Computed properties of TiAuAl (I4mm)

This crystal was modelled from NbAuAl (I4mm) by replacing Nb by Ti.

r2SCAN: meta-GGA DFT (our DFT code), gave the structure
PBEsol: plane-wave DFT (our DFT code), relaxed for itself

Computing times, on virtual CPUs of a shared AMD EPYC server
Method | k-points | One run
r2SCAN (our DFT code) | 12×12×12 | 40 s on 1 CPU
PBEsol (our DFT code) | 12×12×12 | 22 s on 1 CPU
r2SCAN-L (VASP) | 12×12×12 | not given
rSCAN (GPAW) | 12×12×12 | not given
HSE06 (our DFT code) | 10×10×10 | 56 s on 4 CPUs
HSE12s (our DFT code) | 10×10×10 | 45 s on 4 CPUs
RPA@r2SCAN (VASP) | n/a | not given
PBEsol+DMFT (w2dynamics) | 18×18×18 | not given
One run is the wall time to compute the 3-atom cell from scratch, at fixed geometry with those k-points, plus any analysis of its bands, orbitals and charges, which differs between methods. The RPA's time for a cell covers about twenty starts of its program, on the primitive cell and several k-meshes, which count as one run. DMFT's k-points and times are for primitive cells, which can have fewer atoms, and one run covers its bands and all the iterations of its loop.

The plasma energy is the unscreened one, from the bands' slopes on the Fermi surface, which was sampled on a fine grid of its own, and not on the k-mesh. It is not the plasmon's energy, which is shifted by transitions between bands. Among metals that have been measured, Drude fits to optical data mostly come within 10% of such values for simple and noble metals. They are up to about 40% lower for transition metals and their compounds, and lower still for strongly correlated ones. The mean over directions is a root mean square. Spin-orbit coupling can matter with Au: in tests on metals with 5d elements, it lowered the plasma energy by 5% typically and 17% at most. The resistivity is only the part that phonons cause in a perfect, ordered crystal, by the Boltzmann equation with harmonic phonons and no thermal expansion. In tests, half of 74 compounds measured 1.1 to 2 times r2SCAN's value, or 1.2 to 2.1 times PBEsol's, in part from their defects. A quarter measured more, carbides often several times as much, and a few about a third less than was computed. Spin-orbit coupling is left out, and can matter with Au: in tests with Ta, W, Re, Ir and Pt, leaving it out put the resistivity 4 to 36% low. The mean over directions is the inverse of the mean conductivity, and is near a polycrystal's value.

The crystal is tetragonal (I4mm). Its primitive cell in fractional coordinates:
a, b, c = 2.941, 2.941, 5.979 Å; α, β, γ = 104.24°, 75.76°, 90°
Al 0.6621 0.3379 0.6758
Ti 0.999 0.001 0.0019
Au 0.3207 0.6793 0.3585

At 0 K, r2SCAN finds no imaginary vibration in a supercell of 375 atoms. The RPA's numerical error is about 5 meV per atom in a crystal with a clear gap and 15 in one without, or at times three times that, so it doesn't resolve smaller differences. In RPA@r2SCAN (VASP), at the r2SCAN geometry, this crystal's formation energy from the elements is −0.426 eV/atom.

Formation energy (eV/atom): r2SCAN gives −0.471, PBEsol gives −0.471
Volume per atom (Å³): r2SCAN gives 16.16, PBEsol gives 15.91
Resistivity from phonons at 300 K (mean over directions), in μΩ cm: r2SCAN gives 18.8, PBEsol gives 18.3
Drude plasma energy (mean over directions), in eV: r2SCAN gives 4.24, PBEsol gives 4.16

It has no band gap in r2SCAN, and the states at the Fermi level are mainly Ti d. It has none in HSE06 or HSE12s either. Dynamical mean-field theory (PBEsol+DMFT in w2dynamics; U = 3.7 eV and J = 0.57 eV on Ti d) describes the paramagnet at 600 K. Such results depend on U and J. The paramagnet is a Fermi liquid. It has a mass enhancement of 1.2 and no large unscreened d moment.

A sample of this composition has been made, with a cell that fits P63/mmc (quoted by Heletta et al., 2019).